Relaxed structures: LiFeP2O7

Biaxial strain was applied to LiFeP2O7 in the (001) plane. Positive strain is tensile. The atoms and the rest of the lattice relaxed, so that the only stress is the imposed one.

LiFeP2O7 (P21), spin-polarized, relaxed in PBEsol (VASP):
{"group": "P2_1", "cell": {"a": 4.86, "b": 8.113, "c": 6.994, "beta": 109.14}, "sites": [["Fe", "2a", 0.2176, 0.002, 0.7345], ["Li", "2a", 0.1711, 0.3604, 0.661], ["O", "2a", 0.0577, 0.8293, 0.8627], ["O", "2a", 0.1364, 0.1999, 0.8778], ["O", "2a", 0.1888, 0.5375, 0.4811], ["O", "2a", 0.2464, 0.8478, 0.5133], ["O", "2a", 0.3955, 0.1827, 0.6024], ["O", "2a", 0.3997, 0.153, 0.2427], ["O", "2a", 0.4005, 0.4389, 0.0872], ["P", "2a", 0.2114, 0.2869, 0.0826], ["P", "2a", 0.402, 0.6818, 0.524]]}

LiFeP2O7 (P21), -3% biaxial strain in the (001) plane, spin-polarized, relaxed in PBEsol (VASP):
{"group": "P2_1", "cell": {"a": 4.715, "b": 7.869, "c": 7.098, "beta": 108.95}, "sites": [["Fe", "2a", 0.4856, 0.998, 0.2646], ["Li", "2a", 0.4972, 0.6293, 0.3284], ["O", "2a", 0.1435, 0.8518, 0.7549], ["O", "2a", 0.2205, 0.3115, 0.5986], ["O", "2a", 0.2234, 0.1837, 0.128], ["O", "2a", 0.2536, 0.8007, 0.1192], ["O", "2a", 0.2649, 0.6495, 0.5135], ["O", "2a", 0.2773, 0.9685, 0.4744], ["O", "2a", 0.2776, 0.5527, 0.9043], ["P", "2a", 0.1095, 0.716, 0.917], ["P", "2a", 0.1103, 0.8182, 0.5236]]}

LiFeP2O7 (P21), -1.5% biaxial strain in the (001) plane, spin-polarized, relaxed in PBEsol (VASP):
{"group": "P2_1", "cell": {"a": 4.787, "b": 7.991, "c": 7.064, "beta": 109.44}, "sites": [["Fe", "2a", 0.2193, 0.002, 0.7348], ["Li", "2a", 0.1699, 0.3655, 0.6667], ["O", "2a", 0.0766, 0.8226, 0.8671], ["O", "2a", 0.1351, 0.1995, 0.8794], ["O", "2a", 0.1932, 0.5344, 0.4775], ["O", "2a", 0.2476, 0.8492, 0.5132], ["O", "2a", 0.3862, 0.1856, 0.6001], ["O", "2a", 0.3867, 0.4433, 0.0916], ["O", "2a", 0.3946, 0.1507, 0.2438], ["P", "2a", 0.2019, 0.2855, 0.0829], ["P", "2a", 0.4077, 0.6818, 0.5238]]}

LiFeP2O7 (P21), +1.5% biaxial strain in the (001) plane, spin-polarized, relaxed in PBEsol (VASP):
{"group": "P2_1", "cell": {"a": 4.933, "b": 8.235, "c": 6.921, "beta": 108.88}, "sites": [["Fe", "2a", 0.2158, 0.0018, 0.7346], ["Li", "2a", 0.173, 0.3556, 0.655], ["O", "2a", 0.0389, 0.8361, 0.8586], ["O", "2a", 0.138, 0.2005, 0.8762], ["O", "2a", 0.1841, 0.5406, 0.4851], ["O", "2a", 0.2449, 0.8463, 0.5138], ["O", "2a", 0.404, 0.1552, 0.2416], ["O", "2a", 0.4054, 0.1797, 0.6051], ["O", "2a", 0.4144, 0.4342, 0.0827], ["P", "2a", 0.2208, 0.2884, 0.0821], ["P", "2a", 0.3962, 0.6817, 0.5242]]}

LiFeP2O7 (P21), +3% biaxial strain in the (001) plane, spin-polarized, relaxed in PBEsol (VASP):
{"group": "P2_1", "cell": {"a": 5.006, "b": 8.356, "c": 6.847, "beta": 108.69}, "sites": [["Fe", "2a", 0.2137, 0.0014, 0.7349], ["Li", "2a", 0.1763, 0.3511, 0.6486], ["O", "2a", 0.0203, 0.843, 0.8553], ["O", "2a", 0.1404, 0.2014, 0.8744], ["O", "2a", 0.1791, 0.5435, 0.4894], ["O", "2a", 0.2426, 0.8447, 0.5146], ["O", "2a", 0.4081, 0.1572, 0.2406], ["O", "2a", 0.4163, 0.1769, 0.6083], ["O", "2a", 0.4281, 0.4295, 0.0784], ["P", "2a", 0.2301, 0.2898, 0.0814], ["P", "2a", 0.39, 0.6816, 0.5243]]}

LiFeP2O7 (P21), +3% biaxial strain in the (001) plane, other dimensions held, spin-polarized, relaxed in PBEsol (VASP):
{"group": "P2_1", "cell": {"a": 5.006, "b": 8.356, "c": 7.016, "beta": 109.67}, "sites": [["Fe", "2a", 0.2087, 0.0003, 0.7348], ["Li", "2a", 0.1795, 0.3517, 0.65], ["O", "2a", 0.0245, 0.8429, 0.8624], ["O", "2a", 0.148, 0.2019, 0.8773], ["O", "2a", 0.1822, 0.5424, 0.4859], ["O", "2a", 0.2395, 0.8434, 0.5172], ["O", "2a", 0.4053, 0.157, 0.2422], ["O", "2a", 0.4138, 0.179, 0.6035], ["O", "2a", 0.4288, 0.43, 0.0845], ["P", "2a", 0.2297, 0.2892, 0.0815], ["P", "2a", 0.393, 0.6822, 0.5247]]}
